Relaxed structures: Pb3Zr2S7

In Pb3Zr2S7, every Zr atom was replaced by Ti, Sn or Hf. Each began in the structure of Pb3Zr2S7, and the atoms and the lattice relaxed within its symmetry.

Pb3Ti2S7 (I4/mmm), held on the lattice of Pb3Zr2S7, relaxed in PBEsol:
{"group": "I4/mmm", "cell": {"a": 4.944, "c": 24.037}, "sites": [["Pb", "2a", 0, 0, 0], ["Pb", "4e", 0, 0, 0.1709], ["S", "2b", 0, 0, 0.5], ["S", "4e", 0, 0, 0.3018], ["S", "8g", 0, 0.5, 0.0953], ["Ti", "4e", 0, 0, 0.3972]]}
